Relaxed structures: SrPbNb2O6

In SrPbNb2O6, one Pb atom in 4 was replaced by In or Bi. All runs used one cell of 40 atoms, in which the atoms and the lattice relaxed.

In substituting for Pb in SrPbNb2O6 (P4/mmm), 1 in 4, relaxed in PBE (VASP):
{"group": "I4/mmm", "cell": {"a": 8.128, "c": 16.313}, "sites": [["In", "2a", 0, 0, 0], ["Nb", "16m", 0.2498, 0.2498, 0.374], ["O", "8f", 0.25, 0.25, 0.25], ["O", "8h", 0.2427, 0.2427, 0.5], ["O", "16n", 0, 0.2491, 0.3712], ["O", "16n", 0, 0.2548, 0.129], ["Pb", "2b", 0, 0, 0.5], ["Pb", "4c", 0, 0.5, 0], ["Sr", "4d", 0, 0.5, 0.25], ["Sr", "4e", 0, 0, 0.2487]]}

Bi substituting for Pb in SrPbNb2O6 (P4/mmm), 1 in 4, relaxed in PBE (VASP):
{"group": "I4/mmm", "cell": {"a": 8.131, "c": 16.355}, "sites": [["Bi", "2a", 0, 0, 0], ["Nb", "16m", 0.2493, 0.2493, 0.3736], ["O", "8f", 0.25, 0.25, 0.25], ["O", "8h", 0.239, 0.239, 0.5], ["O", "16n", 0, 0.2496, 0.3697], ["O", "16n", 0, 0.2542, 0.13], ["Pb", "2b", 0, 0, 0.5], ["Pb", "4c", 0, 0.5, 0], ["Sr", "4d", 0, 0.5, 0.25], ["Sr", "4e", 0, 0, 0.2497]]}
